Computed properties of Hf2ZrMoN4 (P4mm)

This crystal was modelled from Hf2TiMoN4 (P4mm; itself made from TiN by substitution) by replacing Ti by Zr.

Method
We optimised the atoms and lattice with plane-wave PBE in VASP, keeping the symmetry. For comparison we relaxed it with the machine-learned potential PET-OMat-S.

Computing times, on virtual CPUs of a shared server
Method | k-points | One run
PBE (VASP) | 13×13×5 | not given
r2SCAN (GPAW) | 13×13×5 | 5.7 min on 8 CPUs
PET-OMat-S | n/a | under 1 s on 1 CPU
One run is the wall time to compute the 8-atom cell from scratch, at fixed geometry with those k-points, plus any analysis of its bands, orbitals and charges, which differs between methods.

A machine-learned potential finds that this structure, once disturbed, distorts and gains at least 24 meV per atom. The density of states is a broadened average over interpolated bands, and can be 20% or more from the value at the Fermi level itself.

Properties
Property | PBE | PET-OMat-S
Formation energy (eV/atom) | −1.357 | −1.423
Volume per atom (Å³) | 11.48 | 11.48
Bulk modulus (GPa) | n/a | 254
Density of states at E_F (states/eV per atom) | 0.47 | n/a

It has no band gap in PBE.

Stability
At 0 K, PET-OMat-S finds it unstable, with imaginary vibration in a supercell of 32 atoms (down to 297i cm⁻¹).

Structure
The crystal is tetragonal (P4mm). Its primitive cell in extended XYZ format, in Å:
8
Lattice="3.1884 0 0 0 3.1884 0 0 0 9.0311" pbc="T T T"
N 0 0 6.758
N 1.594 1.594 4.536
N 0 0 2.294
N 1.594 1.594 8.995
Zr 1.594 1.594 2.119
Mo 0 0 0.033
Hf 1.594 1.594 6.887
Hf 0 0 4.503